Computed properties of Cs2Zn2BiP (P-6m2)

Cs2Zn2BiP was built from CsZnAs (P63/mmc) by making a 1 + 1 superlattice of As and P (0001) planes (on the ordered crystal's own axes), then replacing As by Bi.

r2SCAN: meta-GGA DFT (VASP), gave the structure
PBEsol: plane-wave DFT (GPAW), relaxed for itself
SevenNet-0: machine-learned potential, relaxed for itself

Computing times, on virtual CPUs of a shared Intel Xeon server
Method | k-points | One run
r2SCAN (VASP) | 10×10×3 | not given
PBEsol (GPAW) | 10×10×3 | 3 min on 2 CPUs
TPSS (VASP) | 10×10×3 | not given
TASK (VASP) | 10×10×3 | not given
HSE06 (VASP) | 6×6×2 | not given
r2SCAN0 (VASP) | 6×6×2 | not given
SevenNet-0 | n/a | under 1 s on 1 CPU
One run is the wall time to compute the 6-atom cell from scratch, at fixed geometry with those k-points, plus any analysis of its bands, orbitals and charges, which differs between methods.

The formation energy's elemental references include orthorhombic P. Optical values are for the mean permittivity over polarisations, from direct transitions, broadened by 0.1 eV or more, and lack excitons, local fields and phonons. They have a k-mesh of their own (16×16×6), which can leave them a few per cent off. In tests on known crystals, the index and extinction at 193 nm were typically 0.1 off, and at times 0.6.

Property | Method and value
Formation energy (eV/atom) | r2SCAN gives −0.364, PBEsol gives −0.252, SevenNet-0 gives −0.272
Volume per atom (Å³) | r2SCAN gives 34.05, PBEsol gives 32.92, SevenNet-0 gives 34.71
Reflectance at 589 nm (%) | r2SCAN gives 30.1, PBEsol gives 35.4
Refractive index at 589 nm | r2SCAN gives 3.11, PBEsol gives 3.46
Extinction coefficient at 193 nm | r2SCAN gives 1.59, PBEsol gives 1.57
Bulk modulus (GPa) | PBEsol gives 28, SevenNet-0 gives 21

It has no band gap in r2SCAN. r2SCAN0 typically makes a semiconductor's gap 0.7 eV too wide. The hybrid r2SCAN0 in the program VASP disagrees on the band gap, giving 0.55 eV. TASK in the program VASP disagrees on the extinction coefficient at 193 nm, giving 1.17.

At 0 K, PBEsol finds a vibration that is very soft or unstable.

The crystal is hexagonal (P-6m2). Its primitive cell in fractional coordinates:
a, b, c = 4.449, 4.449, 11.922 Å; α, β, γ = 90°, 90°, 120°
Zn 0.6667 0.3333 0.25
Zn 0.3333 0.6667 0.75
P 0.6667 0.3333 0.75
Bi 0.3333 0.6667 0.25
Cs 0 0 0.9869
Cs 0 0 0.5131